C16H22S8 (P-1)

This crystal was built from C16H22O8 (P-1) by replacing O by S.

We optimised the atoms and lattice with plane-wave rVV10 in our DFT code, keeping the symmetry. We then ran the hybrid r2SCANh (VASP) on the result.

Computing times, on virtual CPUs of a shared AMD EPYC server
Method | k-points | One run
rVV10 (our DFT code) | 4×3×3 | 1.7 min on 1 CPU
r2SCAN+D3(BJ) (our DFT code) | 4×3×3 | 74 s on 1 CPU
r2SCANh (VASP) | 2×2×2 | not given
HSE06+D3(BJ) (VASP) | 3×2×2 | not given
One run is the wall time to compute the 46-atom cell from scratch, at fixed geometry with those k-points, plus any analysis of its bands, orbitals and charges, which differs between methods. Semilocal runs correct the energies, forces and stresses of HSE06+D3(BJ) (VASP) for a coarse k-mesh, and a single run's time leaves them out.

The formation energy's elemental references include diamond-cubic C and the S8 molecule. r2SCANh is a global hybrid on r2SCAN.

data_C16H22S8
_symmetry_space_group_name_H-M 'P-1'
_symmetry_Int_Tables_number 2
_cell_length_a 7.369
_cell_length_b 8.317
_cell_length_c 9.683
_cell_angle_alpha 99.48
_cell_angle_beta 97.78
_cell_angle_gamma 110.13
loop_
_atom_site_label
_atom_site_fract_x
_atom_site_fract_y
_atom_site_fract_z
H1 0.2816 0.0297 0.1471
H2 0.368 0.2028 0.6388
H3 0.4605 0.4116 0.5961
H4 0.1935 0.5897 0.3673
H5 0.2905 0.6231 0.2122
H6 0.2834 0.805 0.3333
H7 0.7203 0.3755 0.2599
H8 0.5593 0.2823 0.0882
H9 0.7216 0.5735 0.0139
H10 0.6057 0.5986 0.1597
H11 0.1343 0.3337 0.8091
C1 0.0082 0.0467 0.0736
C2 0.1689 0.0774 0.1792
C3 0.2133 0.1654 0.3298
C4 0.4847 0.288 0.5943
C5 0.3083 0.6814 0.326
C6 0.8448 0.1073 0.103
C7 0.7032 0.3816 0.1466
C8 0.727 0.5653 0.1263
S1 0.0707 0.2403 0.4199
S2 0.4513 0.1801 0.4088
S3 0.3561 0.0257 0.8581
S4 0.8948 0.3192 0.0795

Method | Band gap (eV) | Formation energy (eV/atom) | Volume per atom (Å³) | Bulk modulus (GPa)
rVV10 | 0.86 | −0.072 | 11.69 | 11
r2SCANh | 1.61 | n/a | n/a | n/a

In rVV10 the gap is nearly direct; the valence edge is mainly S p; the conduction edge is mainly C p and S p. The machine-learned potential MACE-MPA-0+D3(BJ) has no result, as it relaxes the crystal to another structure.

At 0 K, rVV10 finds no imaginary vibration at the zone centre.